Relaxed structures: ScInAlN3

Superlattices of ScInAlN3 and ScInGaN3 were built with (001) interfaces. Each has n planes of Al and then n of Ga, and n was varied. Indices refer to the conventional cell of the ordered crystal (Cm). On the hexagonal axes of the simpler crystal in which Al and Sc aren't told apart, (001) is of the type {0001}. Each stands free: its atoms and lattice relaxed, so the two kinds of layer share one in-plane lattice. The two pure crystals are given unstrained, in the same structure.

ScInAlN3 (Cm), relaxed in PBE (VASP):
{"group": "Cm", "cell": {"a": 5.916, "b": 10.309, "c": 5.324, "beta": 90.14}, "sites": [["Al", "2a", 0.1744, 0.5, 0.4859], ["Al", "2a", 0.4915, 0.5, 0.9911], ["In", "4b", 0.0043, 0.337, 0.9828], ["N", "2a", 0.199, 0.5, 0.8446], ["N", "2a", 0.4736, 0.5, 0.3488], ["N", "4b", 0.0117, 0.3453, 0.3971], ["N", "4b", 0.1487, 0.1501, 0.8764], ["Sc", "4b", 0.1604, 0.1626, 0.4797]]}

Sc2In2AlGaN6 (Cm), 1 + 1 superlattice, relaxed in PBE (VASP):
{"group": "Cm", "cell": {"a": 5.937, "b": 10.339, "c": 5.388, "beta": 90.21}, "sites": [["Al", "2a", 0.4938, 0.5, 0.9907], ["Ga", "2a", 0.1756, 0.5, 0.4872], ["In", "4b", 0.0025, 0.3358, 0.9841], ["N", "2a", 0.1977, 0.5, 0.8545], ["N", "2a", 0.4826, 0.5, 0.3444], ["N", "4b", 0.0078, 0.3412, 0.3927], ["N", "4b", 0.1484, 0.1499, 0.8739], ["Sc", "4b", 0.1608, 0.1625, 0.482]]}

Sc2In2AlGaN6 (Cm), 2 + 2 superlattice, relaxed in PBE (VASP):
{"group": "Cm", "cell": {"a": 5.944, "b": 10.344, "c": 10.761, "beta": 90.17}, "sites": [["Al", "2a", 0.1725, 0.5, 0.0062], ["Al", "2a", 0.4914, 0.5, 0.2552], ["Ga", "2a", 0.1719, 0.5, 0.5027], ["Ga", "2a", 0.4906, 0.5, 0.7584], ["In", "4b", 0.1614, 0.1635, 0.0098], ["In", "4b", 0.1615, 0.1637, 0.5056], ["N", "2a", 0.183, 0.5, 0.8287], ["N", "2a", 0.1903, 0.5, 0.3194], ["N", "2a", 0.4666, 0.5, 0.0773], ["N", "2a", 0.4743, 0.5, 0.5749], ["N", "4b", 0.0119, 0.3458, 0.5636], ["N", "4b", 0.0162, 0.3499, 0.0634], ["N", "4b", 0.1528, 0.1545, 0.3006], ["N", "4b", 0.1575, 0.1589, 0.8057], ["Sc", "4b", 0.0031, 0.3368, 0.2584], ["Sc", "4b", 0.004, 0.3371, 0.7604]]}

ScInGaN3 (Cm), relaxed in PBE (VASP):
{"group": "Cm", "cell": {"a": 5.971, "b": 10.383, "c": 5.435, "beta": 90.17}, "sites": [["Ga", "2a", 0.1713, 0.5, 0.0089], ["Ga", "2a", 0.4917, 0.5, 0.5133], ["In", "4b", 0.1624, 0.1641, 0.0139], ["N", "2a", 0.182, 0.5, 0.6451], ["N", "2a", 0.4751, 0.5, 0.149], ["N", "4b", 0.012, 0.3458, 0.13], ["N", "4b", 0.1572, 0.1587, 0.6095], ["Sc", "4b", 0.0027, 0.3364, 0.5174]]}
